Crystal record: Co5NiCu2 (P2/m)

Co5NiCu2 was built from Ni3Cu (R-3m; itself made from Ni by substitution) by replacing 83.3% of the Ni by Co in an ordered pattern.

PBEsol: plane-wave DFT (Quantum ESPRESSO), gave the structure
PET-OMat-S: machine-learned potential, relaxed for itself
LDA: all-electron DFT (FLEUR), at the PBEsol geometry

Computing times, on virtual CPUs of a shared server
Method | k-points | One run
PBEsol (Quantum ESPRESSO) | 14×8×4 | 5.5 min on 16 CPUs
LDA (FLEUR) | 14×8×4 | not given
PET-OMat-S | n/a | under 1 s on 1 CPU
One run is the wall time to compute the 8-atom cell from scratch, at fixed geometry with those k-points, plus any analysis of its bands, orbitals and charges, which differs between methods.

The density of states is a broadened average over interpolated bands, and can be 20% or more from the value at the Fermi level itself. The spins were started parallel, and another order may lie lower.

The crystal is monoclinic, P2/m (No. 10), with a = 4.258 Å, b = 2.453 Å, c = 8.246 Å, β = 99.9°. Its sites are Co 2m (0.246, 0, 0.742), 2n (0.251, 1/2, 0.256), 1f (0, 1/2, 1/2); Ni 1g (1/2, 0, 1/2); Cu 1a (0, 0, 0), 1e (1/2, 1/2, 0).

Property | Method and value
Formation energy (eV/atom) | PBEsol gives 0.074, PET-OMat-S gives 0.068
Spin moment per atom (μB) | PBEsol gives 1.10, LDA gives 1.01
Volume per atom (Å³) | PBEsol gives 10.61, PET-OMat-S gives 11.08
Bulk modulus (GPa) | PET-OMat-S gives 183
Density of states within 0.4 eV of E_F (states/eV per atom) | PBEsol gives 0.99, LDA gives 1.12

It has no band gap in PBEsol, and the states at the Fermi level are mainly Co d.

At 0 K, PET-OMat-S finds no imaginary vibration in a supercell of 64 atoms. In PBEsol it is unstable against its elements.